Relaxed structures: RbAg3O2

In RbAg3O2, every Ag atom was replaced by Li, Na or Au. Each began in the structure of RbAg3O2, and the atoms and the lattice relaxed within its symmetry.

RbAg3O2 (P-3m1), unstable to distortion according to a learned potential, relaxed in PBE (VASP):
{"group": "P-3m1", "cell": {"a": 5.782, "c": 5.378}, "sites": [["Ag", "3e", 0, 0.5, 0], ["O", "2d", "1/3", "2/3", 0.2323], ["Rb", "1b", 0, 0, 0.5]]}

RbNa3O2 (P-3m1), held on the lattice of RbAg3O2, relaxed in PBE (VASP):
{"group": "P-3m1", "cell": {"a": 5.782, "c": 5.379}, "sites": [["Na", "3e", 0, 0.5, 0], ["O", "2d", "1/3", "2/3", 0.248], ["Rb", "1b", 0, 0, 0.5]]}
